Relaxed structures: C18H10Br2N2O4

Hydrostatic pressure was applied to C18H10Br2N2O4. The atoms and the lattice relaxed at each pressure.

C18H10Br2N2O4 (P21/c), relaxed in r2SCAN+D3(BJ) (our DFT code) (doubtful: the cell's symmetry or starting geometry may have kept it from a lower structure):
{"group": "P2_1/c", "cell": {"a": 11.832, "b": 4.797, "c": 14.604, "beta": 106.87}, "sites": [["Br", "4e", 0.4287, 0.534, 0.8234], ["C", "4e", 0.0077, 0.0731, 0.6645], ["C", "4e", 0.0387, 0.2096, 0.9523], ["C", "4e", 0.0761, 0.0747, 0.4027], ["C", "4e", 0.0843, 0.6485, 0.5679], ["C", "4e", 0.1295, 0.0133, 0.6845], ["C", "4e", 0.1681, 0.6957, 0.1368], ["C", "4e", 0.3772, 0.5805, 0.4551], ["C", "4e", 0.4128, 0.1293, 0.0385], ["C", "4e", 0.4686, 0.7032, 0.424], ["H", "4e", 0.0209, 0.739, 0.7973], ["H", "4e", 0.1692, 0.0264, 0.4181], ["H", "4e", 0.1932, 0.1329, 0.7384], ["H", "4e", 0.2111, 0.1126, 0.0341], ["H", "4e", 0.261, 0.7412, 0.1506], ["N", "4e", 0.1169, 0.061, 0.0196], ["O", "4e", 0.2706, 0.6253, 0.4204], ["O", "4e", 0.3312, 0.2243, 0.0683]]}

C18H10Br2N2O4 (P21/c), relaxed in rVV10 (our DFT code) (doubtful: the cell's symmetry or starting geometry may have kept it from a lower structure):
{"group": "P2_1/c", "cell": {"a": 12.027, "b": 4.805, "c": 14.423, "beta": 107.56}, "sites": [["Br", "4e", 0.4275, 0.5279, 0.8194], ["C", "4e", 0.0102, 0.0804, 0.667], ["C", "4e", 0.0375, 0.2122, 0.9513], ["C", "4e", 0.0738, 0.0699, 0.4013], ["C", "4e", 0.0845, 0.6522, 0.5691], ["C", "4e", 0.1309, 0.0212, 0.6875], ["C", "4e", 0.1683, 0.6901, 0.1389], ["C", "4e", 0.3777, 0.5857, 0.4553], ["C", "4e", 0.4141, 0.1266, 0.0403], ["C", "4e", 0.4677, 0.7041, 0.4224], ["H", "4e", 0.0176, 0.748, 0.7945], ["H", "4e", 0.1662, 0.0209, 0.417], ["H", "4e", 0.1948, 0.1423, 0.7423], ["H", "4e", 0.208, 0.1079, 0.0342], ["H", "4e", 0.2606, 0.7355, 0.1531], ["N", "4e", 0.1161, 0.0604, 0.02], ["O", "4e", 0.2715, 0.6374, 0.421], ["O", "4e", 0.3343, 0.2209, 0.0719]]}

C18H10Br2N2O4 (P21/c), relaxed in vdW-DF-cx (VASP) (doubtful: the cell's symmetry or starting geometry may have kept it from a lower structure):
{"group": "P2_1/c", "cell": {"a": 11.934, "b": 4.785, "c": 14.616, "beta": 106.7}, "sites": [["Br", "4e", 0.4303, 0.5303, 0.8232], ["C", "4e", 0.0092, 0.082, 0.6642], ["C", "4e", 0.0379, 0.2139, 0.9526], ["C", "4e", 0.0746, 0.0667, 0.4031], ["C", "4e", 0.0843, 0.6501, 0.5675], ["C", "4e", 0.1302, 0.0198, 0.6841], ["C", "4e", 0.1681, 0.6931, 0.1363], ["C", "4e", 0.378, 0.5818, 0.4553], ["C", "4e", 0.4128, 0.1287, 0.0387], ["C", "4e", 0.4692, 0.7047, 0.4238], ["H", "4e", 0.0191, 0.7489, 0.2972], ["H", "4e", 0.1677, 0.0165, 0.4184], ["H", "4e", 0.1943, 0.1408, 0.7382], ["H", "4e", 0.2112, 0.116, 0.0342], ["H", "4e", 0.2611, 0.7409, 0.1504], ["N", "4e", 0.1166, 0.0638, 0.0197], ["O", "4e", 0.2713, 0.6293, 0.4203], ["O", "4e", 0.3311, 0.2242, 0.0694]]}

C18H10Br2N2O4 (P21/c), relaxed in r2SCAN+rVV10 (our DFT code) (doubtful: the cell's symmetry or starting geometry may have kept it from a lower structure):
{"group": "P2_1/c", "cell": {"a": 11.775, "b": 4.786, "c": 14.494, "beta": 106.75}, "sites": [["Br", "4e", 0.4293, 0.5292, 0.8231], ["C", "4e", 0.0082, 0.0761, 0.6649], ["C", "4e", 0.0387, 0.2104, 0.9521], ["C", "4e", 0.0761, 0.0721, 0.4024], ["C", "4e", 0.0848, 0.6478, 0.5682], ["C", "4e", 0.1306, 0.015, 0.6851], ["C", "4e", 0.1692, 0.6958, 0.1374], ["C", "4e", 0.3769, 0.5795, 0.4544], ["C", "4e", 0.4125, 0.1321, 0.038], ["C", "4e", 0.4689, 0.7055, 0.4241], ["H", "4e", 0.0204, 0.7435, 0.7969], ["H", "4e", 0.1697, 0.023, 0.418], ["H", "4e", 0.1948, 0.1355, 0.7392], ["H", "4e", 0.2137, 0.1176, 0.0347], ["H", "4e", 0.2627, 0.7421, 0.1514], ["N", "4e", 0.1176, 0.0623, 0.0198], ["O", "4e", 0.2697, 0.6223, 0.4188], ["O", "4e", 0.3299, 0.2293, 0.0676]]}

C18H10Br2N2O4 (P21/c), relaxed in HSE06+D3(BJ) (our DFT code):
{"group": "P2_1/c", "cell": {"a": 12.157, "b": 4.702, "c": 15.265, "beta": 107.34}, "sites": [["Br", "4e", 0.4336, 0.5404, 0.8277], ["C", "4e", 0.02, 0.0502, 0.6693], ["C", "4e", 0.0342, 0.202, 0.9508], ["C", "4e", 0.0642, 0.0818, 0.3975], ["C", "4e", 0.0849, 0.628, 0.5663], ["C", "4e", 0.1375, 0.5257, 0.1873], ["C", "4e", 0.1696, 0.7302, 0.137], ["C", "4e", 0.3824, 0.5829, 0.4567], ["C", "4e", 0.4151, 0.1254, 0.036], ["C", "4e", 0.4734, 0.7021, 0.4257], ["H", "4e", 0.0029, 0.7154, 0.7902], ["H", "4e", 0.1537, 0.0226, 0.4111], ["H", "4e", 0.2019, 0.0812, 0.7418], ["H", "4e", 0.2524, 0.1446, 0.0347], ["H", "4e", 0.2591, 0.7125, 0.6497], ["N", "4e", 0.1157, 0.0722, 0.0166], ["O", "4e", 0.2808, 0.6366, 0.4231], ["O", "4e", 0.3327, 0.2259, 0.0647]]}

C18H10Br2N2O4 (P21/c), relaxed in LDA (CP2K):
{"group": "P2_1/c", "cell": {"a": 11.813, "b": 4.745, "c": 14.067, "beta": 107.46}, "sites": [["Br", "4e", 0.4326, 0.5127, 0.822], ["C", "4e", 0.0099, 0.082, 0.6679], ["C", "4e", 0.0387, 0.2112, 0.9524], ["C", "4e", 0.0745, 0.065, 0.4023], ["C", "4e", 0.0848, 0.6445, 0.5704], ["C", "4e", 0.1317, 0.0152, 0.6913], ["C", "4e", 0.1692, 0.699, 0.1434], ["C", "4e", 0.3794, 0.5919, 0.4565], ["C", "4e", 0.4135, 0.1248, 0.0391], ["C", "4e", 0.4713, 0.7109, 0.4237], ["H", "4e", 0.018, 0.745, 0.2931], ["H", "4e", 0.1683, 0.0075, 0.4202], ["H", "4e", 0.1965, 0.1359, 0.7488], ["H", "4e", 0.2365, 0.1304, 0.0409], ["H", "4e", 0.2632, 0.7483, 0.6605], ["N", "4e", 0.1191, 0.0654, 0.022], ["O", "4e", 0.2728, 0.6491, 0.4221], ["O", "4e", 0.3301, 0.2211, 0.0716]]}

C18H10Br2N2O4 (P21/c), at 0.5 GPa, relaxed in r2SCAN+D3(BJ) (our DFT code) (doubtful: the cell's symmetry or starting geometry may have kept it from a lower structure):
{"group": "P2_1/c", "cell": {"a": 11.811, "b": 4.775, "c": 14.231, "beta": 107.1}, "sites": [["Br", "4e", 0.4284, 0.5257, 0.8206], ["C", "4e", 0.0082, 0.0825, 0.6658], ["C", "4e", 0.0386, 0.2114, 0.9515], ["C", "4e", 0.0761, 0.0702, 0.4016], ["C", "4e", 0.0848, 0.6522, 0.5688], ["C", "4e", 0.1304, 0.0248, 0.6861], ["C", "4e", 0.169, 0.6875, 0.1382], ["C", "4e", 0.3769, 0.582, 0.4542], ["C", "4e", 0.4129, 0.1311, 0.0392], ["C", "4e", 0.4683, 0.7065, 0.4227], ["H", "4e", 0.0206, 0.7491, 0.2959], ["H", "4e", 0.1695, 0.0231, 0.4172], ["H", "4e", 0.1944, 0.149, 0.7401], ["H", "4e", 0.2114, 0.1118, 0.0346], ["H", "4e", 0.2623, 0.7312, 0.1519], ["N", "4e", 0.1173, 0.0594, 0.0198], ["O", "4e", 0.2699, 0.6276, 0.4187], ["O", "4e", 0.3313, 0.2275, 0.0696]]}

C18H10Br2N2O4 (P21/c), at 0.5 GPa, relaxed in rVV10 (our DFT code) (doubtful: the cell's symmetry or starting geometry may have kept it from a lower structure):
{"group": "P2_1/c", "cell": {"a": 11.984, "b": 4.775, "c": 14.174, "beta": 107.81}, "sites": [["Br", "4e", 0.4264, 0.5197, 0.8178], ["C", "4e", 0.0112, 0.0879, 0.6682], ["C", "4e", 0.0374, 0.2139, 0.9507], ["C", "4e", 0.0735, 0.0655, 0.4004], ["C", "4e", 0.0852, 0.6543, 0.5699], ["C", "4e", 0.1325, 0.0291, 0.689], ["C", "4e", 0.1698, 0.6852, 0.1403], ["C", "4e", 0.3771, 0.586, 0.4547], ["C", "4e", 0.4142, 0.1296, 0.0406], ["C", "4e", 0.4671, 0.7078, 0.4217], ["H", "4e", 0.0166, 0.7419, 0.2934], ["H", "4e", 0.1663, 0.0166, 0.4163], ["H", "4e", 0.1968, 0.1533, 0.7441], ["H", "4e", 0.2089, 0.1093, 0.0348], ["H", "4e", 0.2624, 0.73, 0.1544], ["N", "4e", 0.1166, 0.0603, 0.0202], ["O", "4e", 0.2702, 0.637, 0.4196], ["O", "4e", 0.3344, 0.2262, 0.0726]]}

C18H10Br2N2O4 (P21/c), at 0.5 GPa, relaxed in r2SCAN+rVV10 (our DFT code) (doubtful: the cell's symmetry or starting geometry may have kept it from a lower structure):
{"group": "P2_1/c", "cell": {"a": 11.765, "b": 4.765, "c": 14.15, "beta": 106.94}, "sites": [["Br", "4e", 0.4284, 0.5216, 0.8206], ["C", "4e", 0.0074, 0.085, 0.6659], ["C", "4e", 0.039, 0.212, 0.9516], ["C", "4e", 0.0769, 0.0683, 0.4018], ["C", "4e", 0.0849, 0.6519, 0.5693], ["C", "4e", 0.1301, 0.0267, 0.6866], ["C", "4e", 0.1692, 0.6871, 0.139], ["C", "4e", 0.3766, 0.5805, 0.4538], ["C", "4e", 0.4128, 0.1338, 0.0389], ["C", "4e", 0.4683, 0.7084, 0.4228], ["H", "4e", 0.0217, 0.7454, 0.296], ["H", "4e", 0.1707, 0.0208, 0.4177], ["H", "4e", 0.1942, 0.1519, 0.7409], ["H", "4e", 0.2131, 0.1156, 0.0357], ["H", "4e", 0.2629, 0.7314, 0.153], ["N", "4e", 0.1178, 0.0604, 0.0204], ["O", "4e", 0.2691, 0.6237, 0.4176], ["O", "4e", 0.3306, 0.2321, 0.0693]]}

C18H10Br2N2O4 (P21/c), at 0.5 GPa, relaxed in HSE06+D3(BJ) (our DFT code):
{"group": "P2_1/c", "cell": {"a": 12.078, "b": 4.701, "c": 14.755, "beta": 107.39}, "sites": [["Br", "4e", 0.4322, 0.5305, 0.8247], ["C", "4e", 0.0153, 0.0645, 0.6691], ["C", "4e", 0.0361, 0.2047, 0.9512], ["C", "4e", 0.0682, 0.0754, 0.3986], ["C", "4e", 0.0842, 0.6348, 0.5678], ["C", "4e", 0.1342, 0.5067, 0.189], ["C", "4e", 0.1683, 0.7154, 0.1395], ["C", "4e", 0.3817, 0.5846, 0.4564], ["C", "4e", 0.4152, 0.1264, 0.0376], ["C", "4e", 0.4727, 0.7059, 0.4242], ["H", "4e", 0.0093, 0.7326, 0.7909], ["H", "4e", 0.1587, 0.0191, 0.4134], ["H", "4e", 0.198, 0.1072, 0.7443], ["H", "4e", 0.2516, 0.1433, 0.038], ["H", "4e", 0.2588, 0.7307, 0.6534], ["N", "4e", 0.1168, 0.0686, 0.0185], ["O", "4e", 0.2793, 0.6383, 0.4221], ["O", "4e", 0.3329, 0.2266, 0.068]]}

C18H10Br2N2O4 (P21/c), at 0.5 GPa, relaxed in LDA (CP2K):
{"group": "P2_1/c", "cell": {"a": 11.768, "b": 4.737, "c": 13.739, "beta": 107.85}, "sites": [["Br", "4e", 0.4304, 0.5072, 0.819], ["C", "4e", 0.0065, 0.0901, 0.6679], ["C", "4e", 0.04, 0.2118, 0.9525], ["C", "4e", 0.0774, 0.0632, 0.403], ["C", "4e", 0.0846, 0.6496, 0.5718], ["C", "4e", 0.1295, 0.0286, 0.6926], ["C", "4e", 0.1685, 0.6877, 0.1455], ["C", "4e", 0.3788, 0.5932, 0.4562], ["C", "4e", 0.414, 0.1251, 0.0406], ["C", "4e", 0.4702, 0.7132, 0.4224], ["H", "4e", 0.0228, 0.7355, 0.2939], ["H", "4e", 0.1721, 0.0089, 0.422], ["H", "4e", 0.194, 0.1553, 0.7504], ["H", "4e", 0.236, 0.1263, 0.0435], ["H", "4e", 0.2634, 0.7367, 0.1635], ["N", "4e", 0.12, 0.0617, 0.0235], ["O", "4e", 0.2714, 0.6502, 0.4213], ["O", "4e", 0.331, 0.2205, 0.0746]]}

C18H10Br2N2O4 (P21/c), at 1 GPa, relaxed in r2SCAN+D3(BJ) (our DFT code) (doubtful: the cell's symmetry or starting geometry may have kept it from a lower structure):
{"group": "P2_1/c", "cell": {"a": 11.773, "b": 4.77, "c": 13.922, "beta": 107.29}, "sites": [["Br", "4e", 0.4267, 0.5196, 0.8184], ["C", "4e", 0.0033, 0.0881, 0.6659], ["C", "4e", 0.0404, 0.211, 0.9517], ["C", "4e", 0.0799, 0.07, 0.4024], ["C", "4e", 0.0839, 0.6558, 0.5704], ["C", "4e", 0.1265, 0.035, 0.6878], ["C", "4e", 0.1671, 0.6788, 0.1409], ["C", "4e", 0.3765, 0.5828, 0.4541], ["C", "4e", 0.4134, 0.1315, 0.0405], ["C", "4e", 0.4675, 0.7091, 0.4217], ["H", "4e", 0.0273, 0.7428, 0.2967], ["H", "4e", 0.1739, 0.0261, 0.4193], ["H", "4e", 0.1896, 0.164, 0.7423], ["H", "4e", 0.2129, 0.1081, 0.0376], ["H", "4e", 0.2611, 0.7192, 0.1557], ["N", "4e", 0.1181, 0.056, 0.0216], ["O", "4e", 0.269, 0.6279, 0.4179], ["O", "4e", 0.332, 0.2273, 0.0724]]}

C18H10Br2N2O4 (P21/c), at 1 GPa, relaxed in rVV10 (our DFT code) (doubtful: the cell's symmetry or starting geometry may have kept it from a lower structure):
{"group": "P2_1/c", "cell": {"a": 11.942, "b": 4.772, "c": 13.906, "beta": 108.09}, "sites": [["Br", "4e", 0.4241, 0.5137, 0.816], ["C", "4e", 0.0062, 0.0931, 0.6678], ["C", "4e", 0.0392, 0.2133, 0.9511], ["C", "4e", 0.0775, 0.0658, 0.4016], ["C", "4e", 0.0843, 0.6582, 0.5715], ["C", "4e", 0.1285, 0.0394, 0.6904], ["C", "4e", 0.1679, 0.676, 0.1428], ["C", "4e", 0.3766, 0.5866, 0.4548], ["C", "4e", 0.4148, 0.1304, 0.0419], ["C", "4e", 0.4662, 0.7104, 0.421], ["H", "4e", 0.0236, 0.7361, 0.2948], ["H", "4e", 0.171, 0.0201, 0.4189], ["H", "4e", 0.192, 0.1684, 0.746], ["H", "4e", 0.2104, 0.105, 0.038], ["H", "4e", 0.2614, 0.717, 0.158], ["N", "4e", 0.1175, 0.0565, 0.0221], ["O", "4e", 0.269, 0.6369, 0.4191], ["O", "4e", 0.3353, 0.2264, 0.0753]]}

C18H10Br2N2O4 (P21/c), at 1 GPa, relaxed in r2SCAN+rVV10 (our DFT code) (doubtful: the cell's symmetry or starting geometry may have kept it from a lower structure):
{"group": "P2_1/c", "cell": {"a": 11.732, "b": 4.765, "c": 13.84, "beta": 107.17}, "sites": [["Br", "4e", 0.4267, 0.5156, 0.8185], ["C", "4e", 0.0031, 0.0903, 0.6659], ["C", "4e", 0.0405, 0.2115, 0.9517], ["C", "4e", 0.0803, 0.0682, 0.4025], ["C", "4e", 0.0842, 0.6554, 0.5708], ["C", "4e", 0.1268, 0.0366, 0.6882], ["C", "4e", 0.1677, 0.6786, 0.1415], ["C", "4e", 0.3763, 0.5819, 0.4537], ["C", "4e", 0.4132, 0.1338, 0.0402], ["C", "4e", 0.4676, 0.7108, 0.4219], ["H", "4e", 0.0276, 0.7393, 0.2967], ["H", "4e", 0.1747, 0.0236, 0.4197], ["H", "4e", 0.1901, 0.1664, 0.7429], ["H", "4e", 0.2144, 0.1118, 0.0384], ["H", "4e", 0.262, 0.7196, 0.1565], ["N", "4e", 0.1185, 0.057, 0.022], ["O", "4e", 0.2682, 0.6252, 0.417], ["O", "4e", 0.3313, 0.2313, 0.0721]]}

C18H10Br2N2O4 (P21/c), at 1 GPa, relaxed in SCAN+rVV10 (VASP):
{"group": "P2_1/c", "cell": {"a": 11.686, "b": 4.755, "c": 13.817, "beta": 107.66}, "sites": [["Br", "4e", 0.4258, 0.5127, 0.8187], ["C", "4e", 0.0055, 0.0898, 0.6668], ["C", "4e", 0.0399, 0.2112, 0.9513], ["C", "4e", 0.0791, 0.0679, 0.4018], ["C", "4e", 0.0854, 0.6547, 0.5711], ["C", "4e", 0.1299, 0.0353, 0.6892], ["C", "4e", 0.1703, 0.6794, 0.1421], ["C", "4e", 0.376, 0.5826, 0.4538], ["C", "4e", 0.4136, 0.1338, 0.0397], ["C", "4e", 0.4671, 0.7122, 0.4222], ["H", "4e", 0.0246, 0.7392, 0.2956], ["H", "4e", 0.174, 0.0222, 0.419], ["H", "4e", 0.194, 0.1653, 0.7442], ["H", "4e", 0.2168, 0.115, 0.0387], ["H", "4e", 0.2651, 0.7202, 0.1568], ["N", "4e", 0.1191, 0.0573, 0.0217], ["O", "4e", 0.2667, 0.6268, 0.4166], ["O", "4e", 0.3311, 0.2316, 0.0718]]}

C18H10Br2N2O4 (P21/c), at 1 GPa, relaxed in HSE06+D3(BJ) (our DFT code):
{"group": "P2_1/c", "cell": {"a": 12.036, "b": 4.676, "c": 14.442, "beta": 107.81}, "sites": [["Br", "4e", 0.4314, 0.522, 0.8224], ["C", "4e", 0.0166, 0.0753, 0.67], ["C", "4e", 0.0359, 0.2071, 0.9507], ["C", "4e", 0.0679, 0.07, 0.3978], ["C", "4e", 0.0851, 0.6396, 0.5683], ["C", "4e", 0.1362, 0.0067, 0.6899], ["C", "4e", 0.1702, 0.7052, 0.1401], ["C", "4e", 0.381, 0.5861, 0.4555], ["C", "4e", 0.4151, 0.1285, 0.0379], ["C", "4e", 0.4722, 0.7095, 0.4233], ["H", "4e", 0.008, 0.7458, 0.7899], ["H", "4e", 0.1589, 0.0155, 0.4125], ["H", "4e", 0.2007, 0.1257, 0.7451], ["H", "4e", 0.2506, 0.1439, 0.0384], ["H", "4e", 0.2612, 0.7433, 0.6536], ["N", "4e", 0.1174, 0.0664, 0.0184], ["O", "4e", 0.278, 0.6404, 0.4202], ["O", "4e", 0.3327, 0.2301, 0.0686]]}

C18H10Br2N2O4 (P21/c), at 1 GPa, relaxed in LDA (CP2K):
{"group": "P2_1/c", "cell": {"a": 11.726, "b": 4.716, "c": 13.543, "beta": 108.13}, "sites": [["Br", "4e", 0.4287, 0.5015, 0.8174], ["C", "4e", 0.0054, 0.0966, 0.668], ["C", "4e", 0.0406, 0.2127, 0.9524], ["C", "4e", 0.0787, 0.0608, 0.4031], ["C", "4e", 0.0848, 0.6527, 0.5727], ["C", "4e", 0.1291, 0.0377, 0.6935], ["C", "4e", 0.1689, 0.6808, 0.1467], ["C", "4e", 0.378, 0.5922, 0.4554], ["C", "4e", 0.4142, 0.1277, 0.0409], ["C", "4e", 0.4693, 0.7159, 0.4218], ["H", "4e", 0.0248, 0.7274, 0.2942], ["H", "4e", 0.174, 0.0079, 0.4225], ["H", "4e", 0.1936, 0.1683, 0.7514], ["H", "4e", 0.2351, 0.1258, 0.0444], ["H", "4e", 0.2644, 0.728, 0.1651], ["N", "4e", 0.1205, 0.06, 0.0242], ["O", "4e", 0.2697, 0.647, 0.4194], ["O", "4e", 0.3313, 0.2241, 0.0755]]}

C18H10Br2N2O4 (P21/c), at 2 GPa, relaxed in r2SCAN+D3(BJ) (our DFT code) (doubtful: the cell's symmetry or starting geometry may have kept it from a lower structure):
{"group": "P2_1/c", "cell": {"a": 11.708, "b": 4.745, "c": 13.528, "beta": 107.77}, "sites": [["Br", "4e", 0.4238, 0.5101, 0.8152], ["C", "4e", 0.002, 0.5968, 0.8339], ["C", "4e", 0.0424, 0.2107, 0.9517], ["C", "4e", 0.0834, 0.6612, 0.5726], ["C", "4e", 0.0843, 0.069, 0.4031], ["C", "4e", 0.1227, 0.0501, 0.69], ["C", "4e", 0.1658, 0.666, 0.1443], ["C", "4e", 0.3756, 0.5835, 0.4535], ["C", "4e", 0.414, 0.134, 0.0418], ["C", "4e", 0.4662, 0.7135, 0.4204], ["H", "4e", 0.0349, 0.7325, 0.2976], ["H", "4e", 0.1794, 0.0292, 0.4216], ["H", "4e", 0.185, 0.186, 0.7451], ["H", "4e", 0.2152, 0.1042, 0.0412], ["H", "4e", 0.2609, 0.7017, 0.1603], ["N", "4e", 0.1194, 0.0513, 0.0237], ["O", "4e", 0.267, 0.6274, 0.4162], ["O", "4e", 0.3328, 0.2308, 0.0751]]}

C18H10Br2N2O4 (P21/c), at 2 GPa, relaxed in rVV10 (our DFT code) (doubtful: the cell's symmetry or starting geometry may have kept it from a lower structure):
{"group": "P2_1/c", "cell": {"a": 11.868, "b": 4.752, "c": 13.559, "beta": 108.91}, "sites": [["Br", "4e", 0.4202, 0.5033, 0.8137], ["C", "4e", 0.0002, 0.6, 0.8324], ["C", "4e", 0.0416, 0.2118, 0.9514], ["C", "4e", 0.0827, 0.0676, 0.4028], ["C", "4e", 0.0839, 0.6645, 0.5736], ["C", "4e", 0.1241, 0.0551, 0.6923], ["C", "4e", 0.1665, 0.661, 0.146], ["C", "4e", 0.3755, 0.5874, 0.4544], ["C", "4e", 0.4156, 0.1329, 0.043], ["C", "4e", 0.4645, 0.7153, 0.4201], ["H", "4e", 0.0328, 0.7292, 0.2962], ["H", "4e", 0.1777, 0.028, 0.4219], ["H", "4e", 0.1868, 0.192, 0.7484], ["H", "4e", 0.2135, 0.0983, 0.042], ["H", "4e", 0.2614, 0.6948, 0.1624], ["N", "4e", 0.1192, 0.0498, 0.0245], ["O", "4e", 0.2665, 0.6366, 0.4176], ["O", "4e", 0.3365, 0.2295, 0.0779]]}

C18H10Br2N2O4 (P21/c), at 2 GPa, relaxed in vdW-DF-cx (VASP) (doubtful: the cell's symmetry or starting geometry may have kept it from a lower structure):
{"group": "P2_1/c", "cell": {"a": 11.79, "b": 4.709, "c": 13.514, "beta": 107.93}, "sites": [["Br", "4e", 0.4243, 0.5015, 0.8153], ["C", "4e", 0.0022, 0.1084, 0.6667], ["C", "4e", 0.0408, 0.216, 0.9517], ["C", "4e", 0.0811, 0.0581, 0.403], ["C", "4e", 0.0845, 0.6626, 0.5724], ["C", "4e", 0.1264, 0.0573, 0.6907], ["C", "4e", 0.1679, 0.6643, 0.1446], ["C", "4e", 0.376, 0.585, 0.4536], ["C", "4e", 0.4141, 0.1357, 0.0415], ["C", "4e", 0.4664, 0.7178, 0.4206], ["H", "4e", 0.0296, 0.7162, 0.2963], ["H", "4e", 0.1765, 0.0151, 0.4212], ["H", "4e", 0.1898, 0.1946, 0.7465], ["H", "4e", 0.2162, 0.1111, 0.0411], ["H", "4e", 0.2633, 0.7036, 0.1608], ["N", "4e", 0.1193, 0.0557, 0.0237], ["O", "4e", 0.2668, 0.6307, 0.4156], ["O", "4e", 0.3329, 0.2347, 0.0758]]}

C18H10Br2N2O4 (P21/c), at 2 GPa, relaxed in r2SCAN+rVV10 (our DFT code) (doubtful: the cell's symmetry or starting geometry may have kept it from a lower structure):
{"group": "P2_1/c", "cell": {"a": 11.669, "b": 4.736, "c": 13.475, "beta": 107.61}, "sites": [["Br", "4e", 0.4244, 0.5067, 0.8155], ["C", "4e", 0.0012, 0.5991, 0.8338], ["C", "4e", 0.0422, 0.2115, 0.9516], ["C", "4e", 0.0839, 0.6604, 0.5727], ["C", "4e", 0.0839, 0.0667, 0.4029], ["C", "4e", 0.1239, 0.0509, 0.6901], ["C", "4e", 0.1668, 0.6668, 0.1445], ["C", "4e", 0.3754, 0.5824, 0.453], ["C", "4e", 0.4137, 0.1363, 0.0412], ["C", "4e", 0.4664, 0.715, 0.4206], ["H", "4e", 0.0339, 0.7287, 0.2975], ["H", "4e", 0.1793, 0.0257, 0.4213], ["H", "4e", 0.1866, 0.1874, 0.7453], ["H", "4e", 0.2167, 0.1093, 0.0415], ["H", "4e", 0.2621, 0.7036, 0.1604], ["N", "4e", 0.1197, 0.053, 0.0237], ["O", "4e", 0.2663, 0.6244, 0.4151], ["O", "4e", 0.3319, 0.2352, 0.0744]]}

C18H10Br2N2O4 (P21/c), at 2 GPa, relaxed in SCAN+rVV10 (VASP):
{"group": "P2_1/c", "cell": {"a": 11.622, "b": 4.757, "c": 13.386, "beta": 108.33}, "sites": [["Br", "4e", 0.4234, 0.5037, 0.8157], ["C", "4e", 0.0026, 0.5965, 0.834], ["C", "4e", 0.0429, 0.2089, 0.9518], ["C", "4e", 0.0843, 0.6606, 0.5737], ["C", "4e", 0.0856, 0.0706, 0.4035], ["C", "4e", 0.1237, 0.0513, 0.6911], ["C", "4e", 0.1676, 0.6645, 0.1462], ["C", "4e", 0.3752, 0.5851, 0.4535], ["C", "4e", 0.4143, 0.1339, 0.0413], ["C", "4e", 0.4659, 0.7162, 0.421], ["H", "4e", 0.036, 0.7322, 0.2981], ["H", "4e", 0.1819, 0.0311, 0.423], ["H", "4e", 0.1864, 0.1898, 0.7464], ["H", "4e", 0.2206, 0.1082, 0.0437], ["H", "4e", 0.2638, 0.6983, 0.1625], ["N", "4e", 0.1209, 0.0502, 0.0248], ["O", "4e", 0.2647, 0.6295, 0.4153], ["O", "4e", 0.332, 0.2309, 0.0753]]}

C18H10Br2N2O4 (P21/c), at 2 GPa, relaxed in LDA (CP2K):
{"group": "P2_1/c", "cell": {"a": 11.658, "b": 4.677, "c": 13.241, "beta": 108.51}, "sites": [["Br", "4e", 0.426, 0.0076, 0.315], ["C", "4e", 0.0038, 0.1065, 0.6686], ["C", "4e", 0.0411, 0.2143, 0.952], ["C", "4e", 0.0804, 0.0567, 0.4032], ["C", "4e", 0.0853, 0.6572, 0.5742], ["C", "4e", 0.1287, 0.0511, 0.695], ["C", "4e", 0.1696, 0.6708, 0.1489], ["C", "4e", 0.3768, 0.591, 0.4545], ["C", "4e", 0.4143, 0.1327, 0.0412], ["C", "4e", 0.4679, 0.7203, 0.4209], ["H", "4e", 0.0276, 0.7152, 0.2944], ["H", "4e", 0.1766, 0.0057, 0.4234], ["H", "4e", 0.1933, 0.1877, 0.753], ["H", "4e", 0.2337, 0.1267, 0.0458], ["H", "4e", 0.266, 0.7153, 0.1676], ["N", "4e", 0.1214, 0.0581, 0.0254], ["O", "4e", 0.2674, 0.6437, 0.4171], ["O", "4e", 0.3316, 0.2325, 0.0762]]}
